Relaxed structures: PtPd2In

One point defect at a time was put into PtPd2In: In vacancy; Pd-on-In antisite; In-on-Pt antisite. The perfect cell has 32 atoms. Its lattice was held, and the atoms relaxed.

A neutral In vacancy in PtPd2In (P4/mmm), 32-atom cell, relaxed in r2SCAN (VASP):
{"group": "I4/mmm", "cell": {"a": 8.079, "c": 15.8}, "sites": [["In", "2a", 0, 0, 0], ["In", "4c", 0, 0.5, 0], ["In", "4d", 0, 0.5, 0.25], ["In", "4e", 0, 0, 0.2514], ["Pd", "16n", 0, 0.2472, 0.3775], ["Pd", "16n", 0, 0.2512, 0.1247], ["Pt", "8f", 0.25, 0.25, 0.25], ["Pt", "8h", 0.2494, 0.2494, 0.5]]}

A neutral In vacancy in PtPd2In (P4/mmm), 32-atom cell, relaxed in PBEsol (VASP):
{"group": "I4/mmm", "cell": {"a": 8.015, "c": 15.675}, "sites": [["In", "2a", 0, 0, 0], ["In", "4c", 0, 0.5, 0], ["In", "4d", 0, 0.5, 0.25], ["In", "4e", 0, 0, 0.2511], ["Pd", "16n", 0, 0.2465, 0.3776], ["Pd", "16n", 0, 0.2514, 0.1246], ["Pt", "8f", 0.25, 0.25, 0.25], ["Pt", "8h", 0.2485, 0.2485, 0.5]]}

A neutral Pd-on-In antisite in PtPd2In (P4/mmm), 32-atom cell, relaxed in r2SCAN (VASP):
{"group": "I4/mmm", "cell": {"a": 8.079, "c": 15.8}, "sites": [["In", "2a", 0, 0, 0], ["In", "4c", 0, 0.5, 0], ["In", "4d", 0, 0.5, 0.25], ["In", "4e", 0, 0, 0.2505], ["Pd", "2b", 0, 0, 0.5], ["Pd", "16n", 0, 0.2489, 0.3757], ["Pd", "16n", 0, 0.2504, 0.1246], ["Pt", "8f", 0.25, 0.25, 0.25], ["Pt", "8h", 0.2482, 0.2482, 0.5]]}

A neutral Pd-on-In antisite in PtPd2In (P4/mmm), 32-atom cell, relaxed in PBEsol (VASP):
{"group": "I4/mmm", "cell": {"a": 8.015, "c": 15.675}, "sites": [["In", "2a", 0, 0, 0], ["In", "4c", 0, 0.5, 0], ["In", "4d", 0, 0.5, 0.25], ["In", "4e", 0, 0, 0.2501], ["Pd", "2b", 0, 0, 0.5], ["Pd", "16n", 0, 0.2483, 0.3758], ["Pd", "16n", 0, 0.2505, 0.1244], ["Pt", "8f", 0.25, 0.25, 0.25], ["Pt", "8h", 0.2473, 0.2473, 0.5]]}

A neutral In-on-Pt antisite in PtPd2In (P4/mmm), 32-atom cell, relaxed in r2SCAN (VASP):
{"group": "I4/mmm", "cell": {"a": 8.079, "c": 15.8}, "sites": [["In", "2a", 0, 0, 0], ["In", "8f", 0.25, 0.25, 0.25], ["In", "8h", 0.239, 0.239, 0.5], ["Pd", "16n", 0, 0.2495, 0.122], ["Pd", "16n", 0, 0.2504, 0.373], ["Pt", "2b", 0, 0, 0.5], ["Pt", "4c", 0, 0.5, 0], ["Pt", "4d", 0, 0.5, 0.25], ["Pt", "4e", 0, 0, 0.2473]]}

A neutral In-on-Pt antisite in PtPd2In (P4/mmm), 32-atom cell, relaxed in PBEsol (VASP):
{"group": "I4/mmm", "cell": {"a": 8.015, "c": 15.675}, "sites": [["In", "2a", 0, 0, 0], ["In", "8f", 0.25, 0.25, 0.25], ["In", "8h", 0.2397, 0.2397, 0.5], ["Pd", "16n", 0, 0.2498, 0.1225], ["Pd", "16n", 0, 0.2503, 0.3732], ["Pt", "2b", 0, 0, 0.5], ["Pt", "4c", 0, 0.5, 0], ["Pt", "4d", 0, 0.5, 0.25], ["Pt", "4e", 0, 0, 0.2477]]}
